Relaxed structures: K3TaNb2O9

One point defect at a time was put into K3TaNb2O9: O vacancy (site 3 of 6); K vacancy (site 1 of 3); Nb vacancy (site 2 of 2). The perfect cell has 30 atoms. Its lattice was held, and the atoms relaxed.

A neutral O vacancy (site 3 of 6) in K3TaNb2O9 (P4mm), 30-atom cell, spin-polarized, relaxed in PBEsol (VASP):
{"group": "Fmmm", "cell": {"a": 7.957, "b": 7.957, "c": 24.166}, "sites": [["K", "8d", 0.25, 0, 0.25], ["K", "16n", 0.2491, 0, 0.0873], ["Nb", "16m", 0, 0.2489, 0.3322], ["O", "4a", 0, 0, 0], ["O", "8c", 0, 0.25, 0.25], ["O", "8e", 0.25, 0.25, 0], ["O", "8i", 0, 0, 0.1646], ["O", "8i", 0, 0, 0.3326], ["O", "16j", 0.25, 0.25, 0.1662], ["O", "16m", 0, 0.2378, 0.4195], ["Ta", "8h", 0, 0.2395, 0]]}

A neutral K vacancy (site 1 of 3) in K3TaNb2O9 (P4mm), 30-atom cell, spin-polarized, relaxed in PBEsol (VASP):
{"group": "I4mm", "cell": {"a": 5.626, "c": 24.166}, "sites": [["K", "2a", 0, 0, 0.2468], ["K", "2a", 0, 0, 0.4164], ["K", "2a", 0, 0, 0.5826], ["K", "2a", 0, 0, 0.748], ["K", "2a", 0, 0, 0.9178], ["Nb", "4b", 0, 0.5, 0.003], ["Nb", "4b", 0, 0.5, 0.1661], ["O", "4b", 0, 0.5, 0.0803], ["O", "4b", 0, 0.5, 0.2461], ["O", "4b", 0, 0.5, 0.4124], ["O", "8c", 0.2476, 0.2476, 0.4961], ["O", "8c", 0.2478, 0.2478, 0.6642], ["O", "8c", 0.25, 0.25, 0.3292], ["Ta", "4b", 0, 0.5, 0.3336]]}

A neutral Nb vacancy (site 2 of 2) in K3TaNb2O9 (P4mm), 30-atom cell, spin-polarized, relaxed in PBEsol (VASP):
29
Lattice="0 0 -5.6263 -5.6263 0 0 2.8132 12.0831 2.8132" pbc="T T T"
O -4.158 3.977 -4.158
O -1.469 3.977 -4.158
O -2.813 1.905 -2.813
K 0 2.068 -2.813
Nb -2.813 3.975 -2.813
K 0 5.872 -2.813
O -2.813 6.029 -2.813
Ta -2.813 8.012 -2.813
O -2.813 9.961 -2.813
K 0 10.036 -2.813
O -4.158 3.977 -1.469
O -1.469 3.977 -1.469
O -1.407 8.02 -1.407
O 1.407 8.02 -1.407
O -1.4 11.988 -1.4
O 1.4 11.988 -1.4
Nb 0 0.034 0
O 0 1.831 0
K -2.813 2.068 0
K -2.813 5.872 0
O 0 6.102 0
Ta 0 7.981 0
K -2.813 10.036 0
O 0 10.035 0
Nb 0 12.026 0
O -1.407 8.02 1.407
O 1.407 8.02 1.407
O -1.4 11.988 1.4
O 1.4 11.988 1.4
